Relaxed structures: FeI3

One point defect at a time was put into FeI3: Fe vacancy; I interstitial; C interstitial. The perfect cell has 24 atoms. Its lattice was held, and the atoms relaxed.

FeI3 (P-31m), spin-polarized, relaxed in rev-vdW-DF2 (VASP):
{"group": "P-31m", "cell": {"a": 6.81, "c": 6.233}, "sites": [["Fe", "1a", 0, 0, 0], ["Fe", "1b", 0, 0, 0.5], ["I", "6k", 0, 0.3082, 0.7499]]}

A neutral Fe vacancy in FeI3 (P-31m), 24-atom cell, spin-polarized, relaxed in rev-vdW-DF2 (VASP):
{"group": "R-3m", "cell": {"a": 11.795, "c": 18.7}, "sites": [["Fe", "3a", 0, 0, 0], ["Fe", "6c", 0, 0, 0.1636], ["Fe", "6c", 0, 0, 0.3455], ["I", "18h", 0.103, 0.2061, 0.9182], ["I", "18h", 0.1042, 0.2083, 0.2467], ["I", "18h", 0.1096, 0.2193, 0.585]]}

A neutral I interstitial in FeI3 (P-31m), 24-atom cell, spin-polarized, relaxed in rev-vdW-DF2 (VASP):
25
Lattice="6.2332 -5.8977 3.405 6.2332 0 -6.81 6.2332 5.8977 3.405" pbc="T T T"
Fe 8.012 -0.1 -5.11
I 9.195 1.991 -3.992
I 9.415 -2.039 -3.861
I 12.41 0.581 -3.232
I 12.355 -4.418 -3.003
I 6.246 -0.118 -2.95
I 12.423 3.964 -2.629
Fe 10.859 5.836 -1.619
I 12.473 -1.656 -1.373
I 3.134 0.064 -0.651
I 9.397 0.028 -0.553
I 9.526 -3.944 -0.522
I 9.481 3.988 -0.433
I 15.547 -0.152 -0.298
I 6.262 -1.779 0.65
I 12.508 1.658 0.694
I 6.232 2.096 0.705
I 12.401 -2.422 1.359
Fe 4.349 -0.05 1.637
Fe 8.078 0.114 1.675
Fe 10.629 0.056 1.911
Fe 14.222 0.056 1.996
I 9.41 2.143 2.934
I 9.179 -1.877 3.066
I 12.47 0.06 4.034

A neutral C interstitial in FeI3 (P-31m), 24-atom cell, spin-polarized, relaxed in rev-vdW-DF2 (VASP):
25
Lattice="6.2332 -5.8977 3.405 6.2332 0 -6.81 6.2332 5.8977 3.405" pbc="T T T"
Fe 7.64 -0.11 -5.148
Fe 4.752 0 -5.085
I 9.468 -1.919 -4.082
I 9.428 1.73 -4.086
I 12.491 -4.052 -2.966
I 12.502 -0.049 -2.953
I 6.258 -0.191 -2.843
I 12.343 3.877 -2.846
I 9.382 -3.987 -0.576
I 9.031 4.112 -0.627
I 3.234 -0.091 -0.438
I 9.666 0.049 -0.344
I 15.264 0.019 -0.347
I 12.55 -2.624 0.211
I 6.269 1.822 0.617
I 6.449 -1.805 0.683
I 12.445 2.162 0.804
C 12.478 -0.868 1.224
Fe 4.79 -0.057 1.692
Fe 7.94 0.051 1.755
Fe 11.13 0.158 1.816
Fe 13.792 0.187 1.833
I 9.666 -1.767 2.803
I 9.283 1.954 2.854
I 12.445 0.284 4.058
